Relaxed structures: Cd5ZnSe6

Films of Cd5ZnSe6 with (10-10) faces were cut to different thicknesses. Each has the bulk's composition, and bare surfaces. Indices refer to the conventional cell of the ordered crystal (P31m). On the hexagonal axes of the simpler crystal in which Zn and Cd aren't told apart, (10-10) is of the type {11-20}. The in-plane lattice was held at the bulk's, and all atoms relaxed.

The (10-10) surface of Cd5ZnSe6 (P31m), 6.4 Å film, relaxed in r2SCAN (VASP):
12
Lattice="7.4175 0 0 0 6.999 0 0 0 17.2507" pbc="T T F"
Se 7.252 4.373 6.288
Se 2.701 0.87 6.48
Cd 2.115 3.347 6.913
Cd 0.376 6.817 6.918
Zn 3.664 0.173 8.625
Se 6.083 0.932 8.625
Cd 6.193 3.657 8.625
Se 3.678 4.633 8.625
Cd 2.115 3.347 10.338
Cd 0.376 6.817 10.332
Se 2.701 0.87 10.771
Se 7.252 4.373 10.963

The (10-10) surface of Cd5ZnSe6 (P31m), 6.4 Å film, relaxed in PBEsol (VASP):
12
Lattice="7.3618 0 0 0 6.9472 0 0 0 17.2507" pbc="T T F"
Se 7.193 4.342 6.296
Se 2.684 0.864 6.48
Cd 2.09 3.319 6.945
Cd 0.38 6.764 6.95
Zn 3.618 0.173 8.625
Se 6.029 0.93 8.625
Cd 6.166 3.63 8.625
Se 3.665 4.598 8.625
Cd 2.09 3.319 10.305
Cd 0.38 6.764 10.301
Se 2.684 0.864 10.77
Se 7.193 4.342 10.955

The (10-10) surface of Cd5ZnSe6 (P31m), 12.8 Å film, relaxed in r2SCAN (VASP):
24
Lattice="7.4175 0 0 0 6.999 0 0 0 23.6267" pbc="T T F"
Se 7.296 4.334 6.189
Se 2.651 0.821 6.473
Cd 2.087 3.281 6.996
Cd 0.37 6.728 7.018
Cd 6.15 3.554 8.423
Zn 3.686 0.087 8.538
Se 6.048 0.88 8.637
Se 3.704 4.59 8.603
Se 2.549 0.898 10.598
Se 0.007 4.398 10.646
Cd 0.004 0.069 10.797
Cd 2.536 3.571 10.775
Cd 3.713 0.069 12.83
Cd 6.244 3.571 12.852
Se 6.258 0.898 13.029
Se 3.716 4.398 12.981
Se 2.34 0.88 14.99
Se 7.413 4.59 15.024
Zn 7.395 0.087 15.088
Cd 2.441 3.554 15.203
Cd 5.796 3.281 16.631
Cd 4.079 6.728 16.609
Se 6.36 0.821 17.154
Se 3.587 4.334 17.438

The (10-10) surface of Cd5ZnSe6 (P31m), 12.8 Å film, relaxed in PBEsol (VASP):
24
Lattice="7.3618 0 0 0 6.9472 0 0 0 23.6267" pbc="T T F"
Se 7.235 4.303 6.226
Se 2.632 0.816 6.5
Cd 2.057 3.252 7.054
Cd 0.375 6.672 7.075
Cd 6.112 3.53 8.454
Zn 3.661 0.084 8.559
Se 3.681 4.552 8.631
Se 6.005 0.879 8.665
Se 2.531 0.892 10.608
Se 0.003 4.369 10.659
Cd 0.007 0.071 10.804
Cd 2.509 3.543 10.781
Cd 3.688 0.071 12.823
Cd 6.19 3.543 12.846
Se 6.212 0.892 13.018
Se 3.684 4.369 12.968
Se 2.324 0.879 14.962
Se 0 4.552 14.995
Zn 7.342 0.084 15.068
Cd 2.431 3.53 15.173
Cd 5.738 3.252 16.572
Cd 4.056 6.672 16.552
Se 6.313 0.816 17.127
Se 3.554 4.303 17.401

The (10-10) surface of Cd5ZnSe6 (P31m), 19.1 Å film, relaxed in r2SCAN (VASP):
36
Lattice="7.4175 0 0 0 6.999 0 0 0 30.0027" pbc="T T F"
Se 7.269 4.316 6.158
Se 2.643 0.797 6.455
Cd 2.063 3.259 6.94
Cd 0.361 6.704 6.994
Cd 6.142 3.535 8.404
Zn 3.682 0.066 8.524
Se 3.693 4.569 8.533
Se 6.044 0.86 8.615
Se 2.555 0.867 10.594
Se 7.407 4.372 10.631
Cd 2.514 3.54 10.682
Cd 0.008 0.043 10.764
Cd 3.723 0.055 12.851
Cd 6.242 3.544 12.86
Se 3.729 4.391 12.859
Se 6.266 0.88 13.002
Zn 0.034 0.047 15.001
Se 2.356 0.872 15.001
Cd 2.435 3.533 15.001
Se 0.006 4.581 15.001
Se 6.266 0.88 17.001
Cd 6.242 3.544 17.142
Se 3.729 4.391 17.144
Cd 3.723 0.055 17.152
Cd 0.008 0.043 19.238
Cd 2.514 3.54 19.321
Se 2.555 0.867 19.409
Se 7.407 4.372 19.372
Se 6.044 0.86 21.387
Zn 3.682 0.066 21.479
Se 3.693 4.569 21.47
Cd 6.142 3.535 21.599
Cd 0.361 6.704 23.009
Cd 2.063 3.259 23.062
Se 2.643 0.797 23.548
Se 7.269 4.316 23.845

The (10-10) surface of Cd5ZnSe6 (P31m), 19.1 Å film, relaxed in PBEsol (VASP):
36
Lattice="7.3618 0 0 0 6.9472 0 0 0 30.0027" pbc="T T F"
Se 7.215 4.286 6.225
Se 2.624 0.791 6.513
Cd 2.043 3.232 7.029
Cd 0.364 6.651 7.079
Cd 6.111 3.508 8.462
Zn 3.649 0.065 8.578
Se 3.678 4.532 8.591
Se 5.996 0.857 8.672
Se 2.533 0.863 10.635
Cd 2.496 3.513 10.718
Se 7.355 4.343 10.67
Cd 0.009 0.044 10.799
Cd 3.691 0.054 12.871
Cd 6.192 3.517 12.878
Se 3.701 4.36 12.878
Se 6.21 0.875 13.012
Zn 0.021 0.048 15.001
Se 2.334 0.866 15.001
Cd 2.416 3.504 15.001
Se 0.005 4.543 15.001
Se 6.21 0.875 16.99
Cd 3.691 0.054 17.132
Cd 6.192 3.517 17.125
Se 3.701 4.36 17.125
Cd 0.009 0.044 19.204
Cd 2.496 3.513 19.285
Se 7.355 4.343 19.332
Se 2.533 0.863 19.368
Se 5.996 0.857 21.331
Zn 3.649 0.065 21.425
Se 3.678 4.532 21.412
Cd 6.111 3.508 21.541
Cd 0.364 6.651 22.924
Cd 2.043 3.232 22.974
Se 2.624 0.791 23.49
Se 7.215 4.286 23.778
